Relaxed structures: InP

A uniaxial stress strained InP along [110]. Positive strain is tensile. The atoms and the rest of the lattice relaxed, so that the only stress is the imposed one.

InP (F-43m), -0.75% uniaxial strain along [110], relaxed in r2SCAN (VASP):
{"group": "Imm2", "cell": {"a": 4.144, "b": 4.175, "c": 5.928}, "sites": [["In", "2a", 0, 0, 0.0006], ["P", "2b", 0, 0.5, 0.2494]]}

InP (F-43m), +0.75% uniaxial strain along [110], relaxed in r2SCAN (VASP):
{"group": "Imm2", "cell": {"a": 4.175, "b": 4.207, "c": 5.88}, "sites": [["In", "2a", 0, 0, 0.9994], ["P", "2b", 0, 0.5, 0.7506]]}

InP (F-43m), +1.5% uniaxial strain along [110], relaxed in r2SCAN (VASP):
{"group": "Imm2", "cell": {"a": 4.175, "b": 4.238, "c": 5.856}, "sites": [["In", "2a", 0, 0, 0.9988], ["P", "2b", 0, 0.5, 0.7512]]}

InP (F-43m), +1.5% uniaxial strain along [110], other dimensions held, relaxed in r2SCAN (VASP):
{"group": "Imm2", "cell": {"a": 4.175, "b": 4.238, "c": 5.905}, "sites": [["In", "2a", 0, 0, 0.9988], ["P", "2b", 0, 0.5, 0.7512]]}
